Relaxed structures: MgCdZn2S4

In MgCdZn2S4, a fraction x of the S atoms was replaced by Te. Every composition used one cell of 8 atoms with 4 of these sites, and the atoms and the lattice relaxed.

MgCdZn2S4 (Cm), relaxed in optPBE-vdW (VASP):
{"group": "Cm", "cell": {"a": 13.214, "b": 3.978, "c": 6.938, "beta": 99.8}, "sites": [["Cd", "2a", 0.2461, 0, 0.7387], ["Mg", "2a", 0.4988, 0.5, 0.9956], ["S", "2a", 0.1736, 0.5, 0.53], ["S", "2a", 0.1873, 0, 0.0714], ["S", "2a", 0.4298, 0.5, 0.3072], ["S", "2a", 0.4432, 0, 0.7987], ["Zn", "2a", 0.2473, 0.5, 0.2431], ["Zn", "2a", 0.4914, 0, 0.4835]]}

MgCdZn2TeS3 (Cm), relaxed in r2SCAN (our DFT code):
{"group": "Cm", "cell": {"a": 13.382, "b": 4.083, "c": 7.092, "beta": 99.21}, "sites": [["Cd", "2a", 0.2468, 0, 0.7149], ["Mg", "2a", 0.4778, 0.5, 0.9863], ["S", "2a", 0.1748, 0.5, 0.5329], ["S", "2a", 0.436, 0.5, 0.3213], ["S", "2a", 0.4395, 0, 0.7871], ["Te", "2a", 0.1873, 0, 0.0694], ["Zn", "2a", 0.2589, 0.5, 0.2704], ["Zn", "2a", 0.4964, 0, 0.4855]]}

MgCdZn2TeS3 (Cm), relaxed in PBEsol (our DFT code):
{"group": "Cm", "cell": {"a": 13.265, "b": 4.055, "c": 7.059, "beta": 99.21}, "sites": [["Cd", "2a", 0.2467, 0, 0.7156], ["Mg", "2a", 0.4763, 0.5, 0.9858], ["S", "2a", 0.1753, 0.5, 0.5337], ["S", "2a", 0.4366, 0.5, 0.3225], ["S", "2a", 0.4393, 0, 0.7847], ["Te", "2a", 0.1874, 0, 0.0696], ["Zn", "2a", 0.2592, 0.5, 0.2712], ["Zn", "2a", 0.4966, 0, 0.4848]]}

MgCdZn2TeS3 (Cm), relaxed in optPBE-vdW (VASP):
{"group": "Cm", "cell": {"a": 13.571, "b": 4.131, "c": 7.163, "beta": 99.26}, "sites": [["Cd", "2a", 0.2472, 0, 0.7175], ["Mg", "2a", 0.4777, 0.5, 0.9853], ["S", "2a", 0.1753, 0.5, 0.5337], ["S", "2a", 0.436, 0.5, 0.3181], ["S", "2a", 0.44, 0, 0.7895], ["Te", "2a", 0.1855, 0, 0.0694], ["Zn", "2a", 0.2588, 0.5, 0.2693], ["Zn", "2a", 0.4967, 0, 0.4852]]}

MgCdZn2Te2S2 (Cm), relaxed in PBEsol (our DFT code):
{"group": "Cm", "cell": {"a": 13.606, "b": 4.165, "c": 7.332, "beta": 99.79}, "sites": [["Cd", "2a", 0.2302, 0, 0.7097], ["Mg", "2a", 0.4868, 0.5, 0.0226], ["S", "2a", 0.1741, 0.5, 0.5211], ["S", "2a", 0.4354, 0.5, 0.3259], ["Te", "2a", 0.1929, 0, 0.0735], ["Te", "2a", 0.4372, 0, 0.782], ["Zn", "2a", 0.0005, 0.5, 0.464], ["Zn", "2a", 0.2604, 0.5, 0.2693]]}

MgCdZn2Te2S2 (Cm), relaxed in optPBE-vdW (VASP):
{"group": "Cm", "cell": {"a": 13.907, "b": 4.261, "c": 7.446, "beta": 99.82}, "sites": [["Cd", "2a", 0.2308, 0, 0.7109], ["Mg", "2a", 0.4874, 0.5, 0.0216], ["S", "2a", 0.1741, 0.5, 0.5212], ["S", "2a", 0.4356, 0.5, 0.3215], ["Te", "2a", 0.191, 0, 0.0739], ["Te", "2a", 0.4376, 0, 0.7862], ["Zn", "2a", 0.0005, 0.5, 0.4656], ["Zn", "2a", 0.2603, 0.5, 0.2671]]}

MgCdZn2Te3S (Cm), relaxed in r2SCAN (our DFT code):
{"group": "Cm", "cell": {"a": 14.275, "b": 4.316, "c": 7.576, "beta": 100.28}, "sites": [["Cd", "2a", 0.2402, 0, 0.7368], ["Mg", "2a", 0.4919, 0.5, 0.022], ["S", "2a", 0.4316, 0.5, 0.3127], ["Te", "2a", 0.1721, 0.5, 0.5202], ["Te", "2a", 0.1922, 0, 0.0754], ["Te", "2a", 0.4401, 0, 0.7913], ["Zn", "2a", 0.2648, 0.5, 0.2471], ["Zn", "2a", 0.4845, 0, 0.4624]]}

MgCdZn2Te3S (Cm), relaxed in PBEsol (our DFT code):
{"group": "Cm", "cell": {"a": 14.167, "b": 4.277, "c": 7.528, "beta": 100.32}, "sites": [["Cd", "2a", 0.2403, 0, 0.7366], ["Mg", "2a", 0.4914, 0.5, 0.0229], ["S", "2a", 0.4318, 0.5, 0.3153], ["Te", "2a", 0.1722, 0.5, 0.5197], ["Te", "2a", 0.1924, 0, 0.0749], ["Te", "2a", 0.4399, 0, 0.7897], ["Zn", "2a", 0.265, 0.5, 0.2471], ["Zn", "2a", 0.4845, 0, 0.4617]]}

MgCdZn2Te3S (Cm), relaxed in optPBE-vdW (VASP):
{"group": "Cm", "cell": {"a": 14.458, "b": 4.379, "c": 7.658, "beta": 100.26}, "sites": [["Cd", "2a", 0.2403, 0, 0.7378], ["Mg", "2a", 0.4914, 0.5, 0.0213], ["S", "2a", 0.432, 0.5, 0.3103], ["Te", "2a", 0.1729, 0.5, 0.5209], ["Te", "2a", 0.1905, 0, 0.0755], ["Te", "2a", 0.4403, 0, 0.7938], ["Zn", "2a", 0.2649, 0.5, 0.2452], ["Zn", "2a", 0.4851, 0, 0.4632]]}

MgCdZn2Te4 (Cm), relaxed in optPBE-vdW (VASP):
{"group": "Cm", "cell": {"a": 14.961, "b": 4.509, "c": 7.859, "beta": 99.82}, "sites": [["Cd", "2a", 0.2451, 0, 0.7383], ["Mg", "2a", 0.498, 0.5, 0.994], ["Te", "2a", 0.1755, 0.5, 0.535], ["Te", "2a", 0.1886, 0, 0.0687], ["Te", "2a", 0.4304, 0.5, 0.3091], ["Te", "2a", 0.4396, 0, 0.7949], ["Zn", "2a", 0.2476, 0.5, 0.244], ["Zn", "2a", 0.4925, 0, 0.4839]]}
